Relaxed structures: Rb2MnBr4

A uniaxial stress strained Rb2MnBr4 along [001]. Positive strain is tensile. The atoms and the rest of the lattice relaxed, so that the only stress is the imposed one.

Rb2MnBr4 (Fmmm), spin-polarized, relaxed in r2SCAN (VASP):
{"group": "Fmmm", "cell": {"a": 7.536, "b": 7.543, "c": 16.992}, "sites": [["Br", "8e", 0.25, 0.25, 0], ["Br", "8i", 0, 0, 0.1575], ["Mn", "4a", 0, 0, 0], ["Rb", "8i", 0, 0, 0.3596]]}

Rb2MnBr4 (Fmmm), spin-polarized, relaxed in PBEsol (GPAW):
{"group": "Fmmm", "cell": {"a": 7.438, "b": 7.439, "c": 16.73}, "sites": [["Br", "8e", 0.25, 0.25, 0], ["Br", "8i", 0, 0, 0.157], ["Mn", "4a", 0, 0, 0], ["Rb", "8i", 0, 0, 0.3601]]}

Rb2MnBr4 (Fmmm), -2% uniaxial strain along [001], spin-polarized, relaxed in r2SCAN (VASP):
{"group": "Fmmm", "cell": {"a": 7.58, "b": 7.588, "c": 16.652}, "sites": [["Br", "8e", 0.25, 0.25, 0], ["Br", "8i", 0, 0, 0.1587], ["Mn", "4a", 0, 0, 0], ["Rb", "8i", 0, 0, 0.3606]]}

Rb2MnBr4 (Fmmm), -2% uniaxial strain along [001], spin-polarized, relaxed in PBEsol (GPAW):
{"group": "Fmmm", "cell": {"a": 7.481, "b": 7.483, "c": 16.396}, "sites": [["Br", "8e", 0.25, 0.25, 0], ["Br", "8i", 0, 0, 0.1583], ["Mn", "4a", 0, 0, 0], ["Rb", "8i", 0, 0, 0.3611]]}

Rb2MnBr4 (Fmmm), -1% uniaxial strain along [001], spin-polarized, relaxed in r2SCAN (VASP):
{"group": "Fmmm", "cell": {"a": 7.557, "b": 7.565, "c": 16.822}, "sites": [["Br", "8e", 0.25, 0.25, 0], ["Br", "8i", 0, 0, 0.1581], ["Mn", "4a", 0, 0, 0], ["Rb", "8i", 0, 0, 0.36]]}

Rb2MnBr4 (Fmmm), -1% uniaxial strain along [001], spin-polarized, relaxed in PBEsol (GPAW):
{"group": "Fmmm", "cell": {"a": 7.458, "b": 7.46, "c": 16.563}, "sites": [["Br", "8e", 0.25, 0.25, 0], ["Br", "8i", 0, 0, 0.1577], ["Mn", "4a", 0, 0, 0], ["Rb", "8i", 0, 0, 0.3605]]}

Rb2MnBr4 (Fmmm), +1% uniaxial strain along [001], spin-polarized, relaxed in r2SCAN (VASP):
{"group": "Fmmm", "cell": {"a": 7.518, "b": 7.523, "c": 17.162}, "sites": [["Br", "8e", 0.25, 0.25, 0], ["Br", "8i", 0, 0, 0.1569], ["Mn", "4a", 0, 0, 0], ["Rb", "8i", 0, 0, 0.3592]]}

Rb2MnBr4 (Fmmm), +1% uniaxial strain along [001], spin-polarized, relaxed in PBEsol (GPAW):
{"group": "Fmmm", "cell": {"a": 7.419, "b": 7.421, "c": 16.898}, "sites": [["Br", "8e", 0.25, 0.25, 0], ["Br", "8i", 0, 0, 0.1563], ["Mn", "4a", 0, 0, 0], ["Rb", "8i", 0, 0, 0.3597]]}

Rb2MnBr4 (Fmmm), +2% uniaxial strain along [001], spin-polarized, relaxed in r2SCAN (VASP):
{"group": "Fmmm", "cell": {"a": 7.501, "b": 7.504, "c": 17.332}, "sites": [["Br", "8e", 0.25, 0.25, 0], ["Br", "8i", 0, 0, 0.1562], ["Mn", "4a", 0, 0, 0], ["Rb", "8i", 0, 0, 0.359]]}

Rb2MnBr4 (Fmmm), +2% uniaxial strain along [001], spin-polarized, relaxed in PBEsol (GPAW):
{"group": "Fmmm", "cell": {"a": 7.401, "b": 7.403, "c": 17.065}, "sites": [["Br", "8e", 0.25, 0.25, 0], ["Br", "8i", 0, 0, 0.1556], ["Mn", "4a", 0, 0, 0], ["Rb", "8i", 0, 0, 0.3595]]}

Rb2MnBr4 (Fmmm), +2% uniaxial strain along [001], other dimensions held, spin-polarized, relaxed in r2SCAN (VASP):
{"group": "Fmmm", "cell": {"a": 7.537, "b": 7.542, "c": 17.332}, "sites": [["Br", "8e", 0.25, 0.25, 0], ["Br", "8i", 0, 0, 0.1559], ["Mn", "4a", 0, 0, 0], ["Rb", "8i", 0, 0, 0.3594]]}

Rb2MnBr4 (Fmmm), +2% uniaxial strain along [001], other dimensions held, spin-polarized, relaxed in PBEsol (GPAW):
{"group": "Fmmm", "cell": {"a": 7.438, "b": 7.439, "c": 17.065}, "sites": [["Br", "8e", 0.25, 0.25, 0], ["Br", "8i", 0, 0, 0.1552], ["Mn", "4a", 0, 0, 0], ["Rb", "8i", 0, 0, 0.36]]}
